Relaxed structures: Ga4AlPAs4

Films of Ga4AlPAs4 with (100) faces were cut to different thicknesses. Each has the bulk's composition, and bare surfaces. Indices refer to the conventional cell of the ordered crystal (Imm2). The in-plane lattice was held at the bulk's, and all atoms relaxed.

Ga4AlPAs4 (Imm2), relaxed in PBEsol (VASP):
{"group": "Imm2", "cell": {"a": 3.979, "b": 19.872, "c": 5.613}, "sites": [["Al", "2a", 0, 0, 0.9854], ["As", "4d", 0, 0.0986, 0.2495], ["As", "4d", 0, 0.3016, 0.2511], ["Ga", "4d", 0, 0.2003, 0.0037], ["Ga", "4d", 0, 0.4032, 0.0033], ["P", "2b", 0, 0.5, 0.2494]]}

The (100) surface of Ga4AlPAs4 (Imm2), 4.0 Å film, relaxed in r2SCAN (VASP):
20
Lattice="5.6198 0 0 0 19.8938 0 0 0 14.9897" pbc="T T F"
As 1.621 7.939 6.192
As 1.621 11.955 6.192
As 1.615 3.933 6.263
As 1.615 15.961 6.263
P 1.622 0 6.484
Al 2.608 9.947 7.132
Ga 2.602 5.95 7.184
Ga 2.602 13.944 7.184
Ga 2.584 1.957 7.294
Ga 2.584 17.937 7.294
Ga 5.394 7.99 7.696
Ga 5.394 11.904 7.696
Ga 5.412 3.997 7.805
Ga 5.412 15.897 7.805
Al 5.418 0 7.858
P 4.432 9.947 8.506
As 4.424 6.014 8.727
As 4.424 13.88 8.727
As 4.431 2.008 8.798
As 4.431 17.886 8.798

The (100) surface of Ga4AlPAs4 (Imm2), 4.0 Å film, relaxed in PBEsol (VASP):
20
Lattice="5.6134 0 0 0 19.8718 0 0 0 14.9897" pbc="T T F"
As 1.616 3.929 6.247
As 1.62 7.929 6.182
As 1.62 11.942 6.182
As 1.616 15.943 6.247
P 1.631 0 6.448
Ga 2.595 5.943 7.197
Al 2.601 9.936 7.16
Ga 2.595 13.929 7.197
Ga 2.578 1.952 7.294
Ga 2.578 17.92 7.294
Ga 5.385 7.984 7.695
Ga 5.385 11.888 7.695
Al 5.408 0 7.83
Ga 5.402 3.993 7.793
Ga 5.402 15.879 7.793
P 4.438 9.936 8.541
As 4.422 6.007 8.743
As 4.422 13.865 8.743
As 4.427 2.006 8.807
As 4.427 17.865 8.807

The (100) surface of Ga4AlPAs4 (Imm2), 6.0 Å film, relaxed in r2SCAN (VASP):
30
Lattice="5.6198 0 0 0 19.8938 0 0 0 16.9795" pbc="T T F"
As 1.373 3.949 6.24
As 1.373 15.945 6.24
As 1.388 7.977 6.265
As 1.388 11.917 6.265
P 1.422 0 6.383
Ga 2.591 5.955 6.848
Ga 2.591 13.939 6.848
Ga 2.588 1.949 6.869
Al 2.653 9.947 6.889
Ga 2.588 17.945 6.869
Al 0.295 0 8.49
As 4.425 1.976 8.49
Ga 0.25 3.982 8.49
As 4.412 5.988 8.49
Ga 0.223 8.021 8.49
P 4.396 9.947 8.49
Ga 0.223 11.873 8.49
As 4.412 13.906 8.49
Ga 0.25 15.912 8.49
As 4.425 17.918 8.49
Ga 2.588 1.949 10.111
Ga 2.591 5.955 10.132
Al 2.653 9.947 10.09
Ga 2.591 13.939 10.132
Ga 2.588 17.945 10.111
P 1.422 0 10.597
As 1.373 3.949 10.74
As 1.388 7.977 10.714
As 1.388 11.917 10.714
As 1.373 15.945 10.74

The (100) surface of Ga4AlPAs4 (Imm2), 6.0 Å film, relaxed in PBEsol (VASP):
30
Lattice="5.6134 0 0 0 19.8718 0 0 0 16.9795" pbc="T T F"
As 1.363 3.942 6.23
As 1.363 15.93 6.23
As 1.369 7.963 6.257
As 1.369 11.909 6.257
P 1.417 0 6.367
Ga 2.58 1.945 6.885
Ga 2.582 5.947 6.864
Al 2.638 9.936 6.91
Ga 2.582 13.925 6.864
Ga 2.58 17.926 6.885
Al 0.324 0 8.49
As 4.432 1.975 8.49
Ga 0.272 3.979 8.49
As 4.418 5.986 8.49
Ga 0.241 8.018 8.49
P 4.407 9.936 8.49
Ga 0.241 11.854 8.49
As 4.418 13.886 8.49
Ga 0.272 15.893 8.49
As 4.432 17.897 8.49
Ga 2.58 1.945 10.094
Ga 2.582 5.947 10.116
Al 2.638 9.936 10.069
Ga 2.582 13.925 10.116
Ga 2.58 17.926 10.094
P 1.417 0 10.613
As 1.363 3.942 10.749
As 1.369 7.963 10.723
As 1.369 11.909 10.723
As 1.363 15.93 10.749

The (100) surface of Ga4AlPAs4 (Imm2), 8.0 Å film, relaxed in r2SCAN (VASP):
40
Lattice="5.6198 0 0 0 19.8938 0 0 0 18.9692" pbc="T T F"
As 1.37 3.935 6.227
As 1.388 7.974 6.229
As 1.388 11.92 6.229
As 1.37 15.959 6.227
P 1.414 0 6.401
Ga 2.526 5.949 6.933
Ga 2.526 13.945 6.933
Ga 2.541 1.946 6.98
Al 2.585 9.947 6.98
Ga 2.541 17.948 6.98
Ga 0.12 8.01 8.345
Ga 0.12 11.884 8.345
Al 0.215 0 8.423
Ga 0.143 3.979 8.374
Ga 0.143 15.914 8.374
As 4.346 5.984 8.522
P 4.347 9.947 8.518
As 4.346 13.91 8.522
As 4.36 1.967 8.563
As 4.36 17.927 8.563
As 1.537 3.963 10.447
As 1.55 7.98 10.406
As 1.55 11.914 10.406
As 1.537 15.931 10.447
P 1.537 0 10.451
Al 3.025 9.947 10.547
Ga 2.93 1.937 10.625
Ga 2.953 5.967 10.595
Ga 2.953 13.926 10.595
Ga 2.93 17.957 10.625
Al 5.395 0 11.989
Ga 5.335 3.998 12.036
Ga 5.351 8.001 11.989
Ga 5.351 11.893 11.989
Ga 5.335 15.896 12.036
P 4.224 9.947 12.568
As 4.198 1.973 12.74
As 4.18 6.012 12.742
As 4.18 13.882 12.742
As 4.198 17.921 12.74

The (100) surface of Ga4AlPAs4 (Imm2), 8.0 Å film, relaxed in PBEsol (VASP):
40
Lattice="5.6134 0 0 0 19.8718 0 0 0 18.9692" pbc="T T F"
As 1.365 3.931 6.217
As 1.375 7.965 6.225
As 1.375 11.907 6.225
As 1.365 15.941 6.217
P 1.41 0 6.375
Ga 2.529 1.942 6.994
Ga 2.514 5.944 6.954
Al 2.567 9.936 7.023
Ga 2.514 13.928 6.954
Ga 2.529 17.93 6.994
Al 0.232 0 8.413
Ga 0.15 3.978 8.368
Ga 0.128 8.002 8.35
Ga 0.128 11.87 8.35
Ga 0.15 15.894 8.368
As 4.345 5.98 8.533
P 4.358 9.936 8.536
As 4.345 13.891 8.533
As 4.361 1.966 8.565
As 4.361 17.906 8.565
P 1.552 0 10.433
As 1.539 3.956 10.436
As 1.554 7.97 10.404
As 1.554 11.902 10.404
As 1.539 15.916 10.436
Ga 2.934 1.934 10.619
Ga 2.957 5.958 10.601
Al 3.038 9.936 10.556
Ga 2.957 13.914 10.601
Ga 2.934 17.937 10.619
Al 5.374 0 11.946
Ga 5.32 3.992 12.016
Ga 5.336 7.994 11.975
Ga 5.336 11.878 11.975
Ga 5.32 15.88 12.016
P 4.217 9.936 12.594
As 4.182 1.971 12.745
As 4.182 17.9 12.745
As 4.171 6.005 12.752
As 4.171 13.867 12.752
